Monoclinic HfZrTi2Ir4Si4 from first principles

This crystal was derived from ZrTiIr2Si2 (Pmn21; itself made from ZrPtSi by substitution) by replacing 50% of the Zr by Hf in an ordered pattern.

We optimised the atoms and lattice with plane-wave PBE, keeping the symmetry. For comparison we relaxed it with the machine-learned potential PET-OMAD-S.

Computing times, on virtual CPUs of a shared Intel Xeon (Granite Rapids) server
Method | k-points | One run
PBE | 9×5×5 | 2.9 min on 2 CPUs
r2SCAN+SOC | 9×5×5 | 12 min on 4 CPUs
PET-OMAD-S | n/a | under 1 s on 1 CPU
One run is the wall time to compute the 12-atom cell from scratch, at fixed geometry with those k-points, plus any analysis of its bands, orbitals and charges, which differs between methods.

The density of states is a broadened average over interpolated bands, and can be 20% or more from the value at the Fermi level itself.

The crystal is monoclinic, Pm (No. 6), with a = 6.425 Å, b = 3.921 Å, c = 7.341 Å, β = 90.0°. Its sites are Si 1a (0.481, 0, 0.878), 1a (0.966, 0, 0.624), 1b (0.520, 1/2, 0.378), 1b (0.031, 1/2, 0.123); Ti 1b (0.773, 1/2, 0.820), 1a (0.228, 0, 0.318); Hf 1b (0.269, 1/2, 0.680); Zr 1a (0.732, 0, 0.179); Ir 1a (0.098, 0, 0.935), 1a (0.593, 0, 0.563), 1b (0.906, 1/2, 0.440), 1b (0.403, 1/2, 0.063).

Property | PBE | PET-OMAD-S
Formation energy (eV/atom) | −1.039 | −1.086
Volume per atom (Å³) | 15.41 | 14.99
Bulk modulus (GPa) | n/a | 198
Density of states within 0.4 eV of E_F (states/eV per atom) | 0.60 | n/a

It has no band gap in PBE, and the states at the Fermi level are mainly Ti d and Ir d.

At 0 K, PET-OMAD-S finds no imaginary vibration in a supercell of 48 atoms.